Crystal record: Pd3Au2In2 (C2/m)

This crystal was built from Pd3Cu2In2 (C2/m) by replacing Cu by Au.

How was it computed?
VASP relaxed the cell in PBEsol, with PBE PAW potentials (Pd, In_d, Au), a 500 eV cutoff, Gaussian smearing of 0.1 eV. A copy was also relaxed with the machine-learned potential PET-OMat-S, r2SCAN (VASP) and BEEF-vdW (VASP).

Computing times, on virtual CPUs of a shared Intel Xeon server
Method | k-points | One run
PBEsol (VASP) | 11×11×7 | not given
BEEF-vdW (VASP) | 11×11×7 | not given
r2SCAN (VASP) | 11×11×7 | not given
PET-OMat-S | n/a | under 1 s on 1 CPU
PBEsol+DMFT (w2dynamics) | 10×10×6 | 8.6 min on 8 CPUs
One run is the wall time to compute the 7-atom cell from scratch, at fixed geometry with those k-points, plus any analysis of its bands, orbitals and charges, which differs between methods. DMFT's k-points and times are for primitive cells, which can have fewer atoms, and one run covers its bands and all the iterations of its loop.

BEEF-vdW is a GGA with nonlocal correlation for dispersion forces, fitted with surface chemistry in mind. The density of states is a broadened average over interpolated bands, and can be 20% or more from the value at the Fermi level itself.

What does the calculation predict?
Method | Formation energy (eV/atom) | Volume per atom (Å³) | Bulk modulus (GPa) | Density of states at E_F (states/eV per atom)
PBEsol | −0.386 | 16.69 | n/a | 0.31
PET-OMat-S | −0.378 | 17.61 | 123 | n/a
r2SCAN | −0.412 | 17.17 | n/a | 0.30
BEEF-vdW | −0.357 | 18.12 | n/a | 0.32

It has no band gap in PBEsol. Dynamical mean-field theory (PBEsol+DMFT in w2dynamics; U = 5.1 eV and J = 0.7 eV on Pd d) describes the paramagnet at 600 K. Such results depend on U and J. The paramagnet is a Fermi liquid. It has a mass enhancement of 1.0 and no large unscreened d moment.

What is known of its stability?
At 0 K, PET-OMat-S finds no imaginary vibration in a supercell of 56 atoms.

Where are the atoms?
{"space_group": "C2/m (No. 12)", "abc_angstrom": [8.486, 4.208, 6.741], "angles": [90, 103.86, 90], "sites": [["Au", "4i", 0.1363, 0, 0.4283], ["Pd", "2a", 0, 0, 0], ["Pd", "4i", 0.4171, 0, 0.2682], ["In", "4i", 0.7076, 0, 0.1557]]}